Relaxed structures: PtNi3Al4

A uniaxial stress strained PtNi3Al4 along [010]. Positive strain is tensile. Indices refer to the conventional cell of the ordered crystal (Pm). The atoms and the rest of the lattice relaxed, so that the only stress is the imposed one.

PtNi3Al4 (Pm), +1% uniaxial strain along [010], relaxed in PBEsol (GPAW):
{"group": "Pm", "cell": {"a": 5.053, "b": 3.963, "c": 5.316, "beta": 106.78}, "sites": [["Al", "1a", 0.1923, 0, 0.5995], ["Al", "1a", 0.3945, 0, 0.1528], ["Al", "1b", 0.6081, 0.5, 0.8514], ["Al", "1b", 0.8063, 0.5, 0.3841], ["Ni", "1a", 0.6945, 0, 0.5991], ["Ni", "1a", 0.8817, 0, 0.1317], ["Ni", "1b", 0.3105, 0.5, 0.405], ["Pt", "1b", 0.1119, 0.5, 0.8763]]}

PtNi3Al4 (Pm), +2% uniaxial strain along [010], relaxed in PBEsol (GPAW):
{"group": "Pm", "cell": {"a": 5.042, "b": 4.002, "c": 5.288, "beta": 106.48}, "sites": [["Al", "1a", 0.1918, 0, 0.5994], ["Al", "1a", 0.3941, 0, 0.153], ["Al", "1b", 0.6086, 0.5, 0.8507], ["Al", "1b", 0.8067, 0.5, 0.3844], ["Ni", "1a", 0.6948, 0, 0.5987], ["Ni", "1a", 0.8807, 0, 0.1309], ["Ni", "1b", 0.3103, 0.5, 0.4058], ["Pt", "1b", 0.1131, 0.5, 0.8771]]}

PtNi3Al4 (Pm), +3% uniaxial strain along [010], relaxed in PBEsol (GPAW):
{"group": "Pm", "cell": {"a": 5.032, "b": 4.042, "c": 5.256, "beta": 106.03}, "sites": [["Al", "1a", 0.1908, 0, 0.5993], ["Al", "1a", 0.3938, 0, 0.1532], ["Al", "1b", 0.6087, 0.5, 0.85], ["Al", "1b", 0.8078, 0.5, 0.3846], ["Ni", "1a", 0.6946, 0, 0.5981], ["Ni", "1a", 0.8795, 0, 0.1299], ["Ni", "1b", 0.3109, 0.5, 0.4066], ["Pt", "1b", 0.114, 0.5, 0.8782]]}

PtNi3Al4 (Pm), +3% uniaxial strain along [010], other dimensions held, relaxed in PBEsol (GPAW):
{"group": "Pm", "cell": {"a": 5.064, "b": 4.042, "c": 5.342, "beta": 107.01}, "sites": [["Al", "1a", 0.1927, 0, 0.5994], ["Al", "1a", 0.3922, 0, 0.1535], ["Al", "1b", 0.611, 0.5, 0.85], ["Al", "1b", 0.8049, 0.5, 0.3853], ["Ni", "1a", 0.6951, 0, 0.598], ["Ni", "1a", 0.8804, 0, 0.1323], ["Ni", "1b", 0.3082, 0.5, 0.4056], ["Pt", "1b", 0.1155, 0.5, 0.8759]]}
